Relaxed structures: Ba2MgSeO6

Films of Ba2MgSeO6 with (110) faces were cut to different thicknesses. Each has the bulk's composition, and bare surfaces. Indices refer to the conventional cell of the ordered crystal (Fm-3m). The in-plane lattice was held at the bulk's, and all atoms relaxed.

The (110) surface of Ba2MgSeO6 (Fm-3m), 5.6 Å film, relaxed in HSE06:
20
Lattice="5.6168 0 0 0 7.9433 0 0 0 18.3961" pbc="T T F"
O 1.513 0 6.686
O 4.104 0 6.686
Ba 0 1.889 7.682
Ba 0 6.054 7.682
Se 2.808 0 7.779
O 2.808 1.939 7.888
O 2.808 6.005 7.888
Mg 2.808 3.972 8.164
O 1.585 0 9.176
O 4.032 0 9.176
O 1.224 3.972 9.22
O 4.393 3.972 9.22
Mg 0 0 10.232
O 0 2.033 10.509
O 0 5.91 10.509
Se 0 3.972 10.617
Ba 2.808 2.082 10.714
Ba 2.808 5.861 10.714
O 1.296 3.972 11.71
O 4.321 3.972 11.71

The (110) surface of Ba2MgSeO6 (Fm-3m), 5.6 Å film, relaxed in PBEsol:
20
Lattice="5.6075 0 0 0 7.9302 0 0 0 18.3961" pbc="T T F"
O 1.489 0 6.657
O 4.118 0 6.657
Se 2.804 0 7.743
Ba 0 1.88 7.735
Ba 0 6.051 7.735
O 2.804 1.961 7.872
O 2.804 5.969 7.872
Mg 2.804 3.965 8.112
O 1.566 0 9.176
O 4.041 0 9.176
O 1.238 3.965 9.22
O 4.37 3.965 9.22
Mg 0 0 10.284
O 0 2.004 10.524
O 0 5.926 10.524
Ba 2.804 2.085 10.661
Se 0 3.965 10.653
Ba 2.804 5.845 10.661
O 1.315 3.965 11.739
O 4.293 3.965 11.739

The (110) surface of Ba2MgSeO6 (Fm-3m), 5.6 Å film, relaxed in r2SCAN:
20
Lattice="5.6342 0 0 0 7.9679 0 0 0 18.3961" pbc="T T F"
O 1.515 0 6.659
O 4.119 0 6.659
Se 2.817 0 7.75
Ba 0 1.902 7.691
Ba 0 6.065 7.691
O 2.817 1.971 7.87
O 2.817 5.997 7.87
Mg 2.817 3.984 8.149
O 1.58 0 9.168
O 4.054 0 9.168
O 1.237 3.984 9.228
O 4.397 3.984 9.228
Mg 0 0 10.247
O 0 2.013 10.526
O 0 5.955 10.526
Se 0 3.984 10.646
Ba 2.817 2.081 10.705
Ba 2.817 5.886 10.705
O 1.302 3.984 11.737
O 4.332 3.984 11.737

The (110) surface of Ba2MgSeO6 (Fm-3m), 5.6 Å film, relaxed in r2SCAN+D4:
20
Lattice="5.6189 0 0 0 7.9463 0 0 0 18.3961" pbc="T T F"
O 1.508 0 6.656
O 4.111 0 6.656
Se 2.809 0 7.748
Ba 0 1.901 7.686
Ba 0 6.045 7.686
O 2.809 1.968 7.869
O 2.809 5.978 7.869
Mg 2.809 3.973 8.152
O 1.574 0 9.162
O 4.045 0 9.162
O 1.235 3.973 9.234
O 4.384 3.973 9.234
Mg 0 0 10.244
O 0 2.005 10.527
O 0 5.941 10.527
Se 0 3.973 10.648
Ba 2.809 2.072 10.71
Ba 2.809 5.874 10.71
O 1.301 3.973 11.74
O 4.318 3.973 11.74

The (110) surface of Ba2MgSeO6 (Fm-3m), 8.4 Å film, relaxed in HSE06:
30
Lattice="5.6168 0 0 0 7.9433 0 0 0 21.1998" pbc="T T F"
O 1.52 0 6.602
O 4.097 0 6.602
Se 2.808 0 7.699
Ba 0 1.835 7.676
Ba 0 6.108 7.676
O 2.808 1.959 7.811
O 2.808 5.984 7.811
Mg 2.808 3.972 8.202
O 1.517 0 9.092
O 4.1 0 9.092
O 1.243 3.972 9.313
O 4.374 3.972 9.313
Mg 0 0 10.6
Ba 2.808 1.882 10.6
O 0 2.168 10.6
Se 0 3.972 10.6
O 0 5.775 10.6
Ba 2.808 6.061 10.6
O 1.243 3.972 11.887
O 4.374 3.972 11.887
O 1.517 0 12.107
O 4.1 0 12.107
Mg 2.808 3.972 12.997
O 2.808 1.959 13.389
O 2.808 5.984 13.389
Se 2.808 0 13.5
Ba 0 1.835 13.524
Ba 0 6.108 13.524
O 1.52 0 14.598
O 4.097 0 14.598

The (110) surface of Ba2MgSeO6 (Fm-3m), 8.4 Å film, relaxed in PBEsol:
30
Lattice="5.6075 0 0 0 7.9302 0 0 0 21.1998" pbc="T T F"
O 1.496 0 6.58
O 4.112 0 6.58
Se 2.804 0 7.671
Ba 0 1.831 7.718
Ba 0 6.099 7.718
O 2.804 1.977 7.804
O 2.804 5.954 7.804
Mg 2.804 3.965 8.165
O 1.496 0 9.105
O 4.112 0 9.105
O 1.252 3.965 9.302
O 4.356 3.965 9.302
Mg 0 0 10.6
Ba 2.804 1.881 10.6
O 0 2.137 10.6
Se 0 3.965 10.6
O 0 5.793 10.6
Ba 2.804 6.049 10.6
O 1.252 3.965 11.898
O 4.356 3.965 11.898
O 1.496 0 12.095
O 4.112 0 12.095
Mg 2.804 3.965 13.035
O 2.804 1.977 13.396
O 2.804 5.954 13.396
Se 2.804 0 13.528
Ba 0 1.831 13.482
Ba 0 6.099 13.482
O 1.496 0 14.62
O 4.112 0 14.62

The (110) surface of Ba2MgSeO6 (Fm-3m), 8.4 Å film, relaxed in r2SCAN:
30
Lattice="5.6342 0 0 0 7.9679 0 0 0 21.1998" pbc="T T F"
O 1.522 0 6.576
O 4.112 0 6.576
Se 2.817 0 7.669
Ba 0 1.851 7.682
Ba 0 6.117 7.682
O 2.817 1.99 7.794
O 2.817 5.978 7.794
Mg 2.817 3.984 8.183
O 1.508 0 9.094
O 4.127 0 9.094
O 1.253 3.984 9.304
O 4.381 3.984 9.304
Mg 0 0 10.6
Ba 2.817 1.889 10.6
O 0 2.161 10.6
Se 0 3.984 10.6
O 0 5.806 10.6
Ba 2.817 6.079 10.6
O 1.253 3.984 11.896
O 4.381 3.984 11.896
O 1.508 0 12.106
O 4.127 0 12.106
Mg 2.817 3.984 13.017
O 2.817 1.99 13.406
O 2.817 5.978 13.406
Se 2.817 0 13.53
Ba 0 1.851 13.518
Ba 0 6.117 13.518
O 1.522 0 14.624
O 4.112 0 14.624

The (110) surface of Ba2MgSeO6 (Fm-3m), 11.2 Å film, relaxed in HSE06:
40
Lattice="5.6168 0 0 0 7.9433 0 0 0 24.0036" pbc="T T F"
O 1.522 0 6.624
O 4.095 0 6.624
Se 2.808 0 7.725
Ba 0 1.835 7.68
Ba 0 6.108 7.68
O 2.808 1.952 7.83
O 2.808 5.991 7.83
Mg 2.808 3.972 8.177
O 1.521 0 9.12
O 4.096 0 9.12
O 1.237 3.972 9.273
O 4.38 3.972 9.273
Mg 0 0 10.59
Ba 2.808 1.933 10.607
O 0 2.162 10.559
Se 0 3.972 10.571
O 0 5.781 10.559
Ba 2.808 6.011 10.607
O 1.29 3.972 11.838
O 4.327 3.972 11.838
O 1.519 0 12.166
O 4.098 0 12.166
Se 2.808 0 13.433
O 2.808 1.81 13.445
Ba 0 2.039 13.397
Mg 2.808 3.972 13.414
Ba 0 5.904 13.397
O 2.808 6.134 13.445
O 1.572 0 14.731
O 4.045 0 14.731
O 1.287 3.972 14.884
O 4.33 3.972 14.884
Mg 0 0 15.826
O 0 2.019 16.174
O 0 5.924 16.174
Ba 2.808 2.136 16.324
Se 0 3.972 16.279
Ba 2.808 5.807 16.324
O 1.287 3.972 17.379
O 4.33 3.972 17.379

The (110) surface of Ba2MgSeO6 (Fm-3m), 11.2 Å film, relaxed in PBEsol:
40
Lattice="5.6075 0 0 0 7.9302 0 0 0 24.0036" pbc="T T F"
O 1.497 0 6.604
O 4.11 0 6.604
Se 2.804 0 7.697
Ba 0 1.829 7.729
Ba 0 6.101 7.729
O 2.804 1.971 7.822
O 2.804 5.96 7.822
Mg 2.804 3.965 8.139
O 1.499 0 9.134
O 4.109 0 9.134
O 1.247 3.965 9.266
O 4.361 3.965 9.266
Mg 0 0 10.616
Ba 2.804 1.93 10.597
O 0 2.134 10.566
Se 0 3.965 10.579
O 0 5.796 10.566
Ba 2.804 6 10.597
O 1.303 3.965 11.857
O 4.305 3.965 11.857
O 1.501 0 12.147
O 4.107 0 12.147
Se 2.804 0 13.425
O 2.804 1.831 13.438
Ba 0 2.035 13.406
Mg 2.804 3.965 13.387
Ba 0 5.895 13.406
O 2.804 6.099 13.438
O 1.557 0 14.737
O 4.051 0 14.737
O 1.305 3.965 14.87
O 4.302 3.965 14.87
Mg 0 0 15.865
O 0 1.994 16.181
O 0 5.936 16.181
Ba 2.804 2.136 16.275
Se 0 3.965 16.306
Ba 2.804 5.794 16.275
O 1.307 3.965 17.4
O 4.301 3.965 17.4

The (110) surface of Ba2MgSeO6 (Fm-3m), 11.2 Å film, relaxed in r2SCAN:
40
Lattice="5.6342 0 0 0 7.9679 0 0 0 24.0036" pbc="T T F"
O 1.523 0 6.593
O 4.111 0 6.593
Se 2.817 0 7.689
Ba 0 1.85 7.681
Ba 0 6.118 7.681
O 2.817 1.984 7.806
O 2.817 5.984 7.806
Mg 2.817 3.984 8.155
O 1.511 0 9.115
O 4.123 0 9.115
O 1.247 3.984 9.263
O 4.387 3.984 9.263
Mg 0 0 10.593
Ba 2.817 1.939 10.598
O 0 2.156 10.556
Se 0 3.984 10.571
O 0 5.812 10.556
Ba 2.817 6.029 10.598
O 1.302 3.984 11.849
O 4.332 3.984 11.849
O 1.515 0 12.155
O 4.119 0 12.155
Se 2.817 0 13.433
O 2.817 1.828 13.447
Ba 0 2.045 13.406
Mg 2.817 3.984 13.41
Ba 0 5.923 13.406
O 2.817 6.14 13.447
O 1.57 0 14.741
O 4.064 0 14.741
O 1.306 3.984 14.889
O 4.328 3.984 14.889
Mg 0 0 15.849
O 0 2 16.198
O 0 5.968 16.198
Ba 2.817 2.134 16.322
Se 0 3.984 16.314
Ba 2.817 5.834 16.322
O 1.294 3.984 17.411
O 4.34 3.984 17.411
